Computed properties of VP2O6F2 (P-3)

This crystal was derived from TiP2O6F2 (P-3) by replacing Ti by V.

Structure relaxed by r2SCAN+D3(BJ) in the program VASP. Relaxed separately: rev-vdW-DF2 (VASP).

Computing times, on virtual CPUs of a shared AMD EPYC server
Method | k-points | One run
r2SCAN+D3(BJ) (VASP) | 7×7×5 | not given
r2SCAN+D3(BJ) (GPAW) | 7×7×5 | 8.2 min on 8 CPUs
rev-vdW-DF2 (VASP) | 7×7×5 | not given
r2SCAN (VASP) | 7×7×5 | not given
mBEEF (VASP) | 7×7×5 | not given
r2SCAN+SOC (VASP) | 7×7×5 | not given
HSE06+D3(BJ) (VASP) | 4×4×3 | not given
One run is the wall time to compute the 11-atom cell from scratch, at fixed geometry with those k-points, plus any analysis of its bands, orbitals and charges, which differs between methods.

r2SCAN+D3(BJ) often misses the gap of magnetic compounds like this one. The formation energy's elemental references include orthorhombic P. The density of states is a broadened average over interpolated bands, and can be 20% or more from the value at the Fermi level itself. The spins were started parallel, and another order may lie lower.

Property | r2SCAN+D3(BJ) | rev-vdW-DF2
Formation energy (eV/atom) | −2.600 | −2.453
Spin moment per atom (μB) | 0.09 | 0.09
Volume per atom (Å³) | 12.41 | 12.74
Density of states within 0.4 eV of E_F (states/eV per atom) | 0.22 | 0.30

It has no band gap in r2SCAN+D3(BJ), and the states at the Fermi level are mainly V d.

The crystal is trigonal (P-3). Its primitive cell in fractional coordinates:
a, b, c = 4.979, 4.979, 6.357 Å; α, β, γ = 90°, 90°, 120°
O 0.0834 0.3454 0.1736
O 0.9166 0.6546 0.8264
O 0.6546 0.738 0.1736
O 0.3454 0.262 0.8264
O 0.262 0.9166 0.1736
O 0.738 0.0834 0.8264
F 0.3333 0.6667 0.4793
F 0.6667 0.3333 0.5207
P 0.3333 0.6667 0.2365
P 0.6667 0.3333 0.7635
V 0 0 0